Relaxed structures: Bi2SeTe2

Sheets with different numbers of (0001) layers were taken from layered Bi2SeTe2, stacked as in the bulk. Indices refer to the conventional cell of the ordered crystal (R-3m). Each sheet stands free in vacuum, and its atoms and in-plane lattice relaxed.

Bi2SeTe2 (R-3m), relaxed in PBE+D3 (VASP):
{"group": "R-3m", "cell": {"a": 4.338, "c": 30.121}, "sites": [["Bi", "6c", 0, 0, 0.1056], ["Se", "3b", 0, 0, 0.5], ["Te", "6c", 0, 0, 0.2862]]}

A sheet of Bi2SeTe2 (R-3m), 1 layer, relaxed in r2SCAN+D3(BJ) (VASP):
5
Lattice="4.2888 0 0 -2.1444 3.7142 0 0 0 20.2158" pbc="T T F"
Te 2.144 1.238 6.487
Bi 0 0 8.246
Se 0 2.476 10.108
Bi 2.144 1.238 11.969
Te 0 0 13.729

A sheet of Bi2SeTe2 (R-3m), 2 layers, relaxed in r2SCAN+D3(BJ) (VASP):
10
Lattice="4.2945 0 0 -2.1473 3.7192 0 0 0 30.1302" pbc="T T F"
Te 2.147 1.24 6.294
Bi 0 0 8.05
Se 0 2.479 9.909
Bi 2.147 1.24 11.761
Te 0 0 13.523
Te 0 2.479 16.608
Bi 2.147 1.24 18.369
Se 0 0 20.222
Bi 0 2.479 22.081
Te 2.147 1.24 23.836

A sheet of Bi2SeTe2 (R-3m), 3 layers, relaxed in r2SCAN+D3(BJ) (VASP):
15
Lattice="4.2973 0 0 -2.1486 3.7216 0 0 0 40.0447" pbc="T T F"
Te 2.149 1.241 6.117
Bi 0 0 7.871
Se 0 2.481 9.729
Bi 2.149 1.241 11.579
Te 0 0 13.339
Te 0 2.481 16.414
Bi 2.149 1.241 18.172
Se 0 0 20.022
Bi 0 2.481 21.872
Te 2.149 1.241 23.631
Te 0 0 26.706
Bi 0 2.481 28.466
Se 2.149 1.241 30.316
Bi 0 0 32.174
Te 0 2.481 33.928

A sheet of Bi2SeTe2 (R-3m), 3 layers, relaxed in PBE+D3 (VASP):
15
Lattice="4.327 0 0 -2.1635 3.7473 0 0 0 40.0447" pbc="T T F"
Te 2.163 1.249 6.316
Bi 0 0 8.077
Se 0 2.498 9.932
Bi 2.163 1.249 11.775
Te 0 0 13.544
Te 0 2.498 16.41
Bi 2.163 1.249 18.175
Se 0 0 20.022
Bi 0 2.498 21.869
Te 2.163 1.249 23.635
Te 0 0 26.501
Bi 0 2.498 28.269
Se 2.163 1.249 30.113
Bi 0 0 31.967
Te 0 2.498 33.729
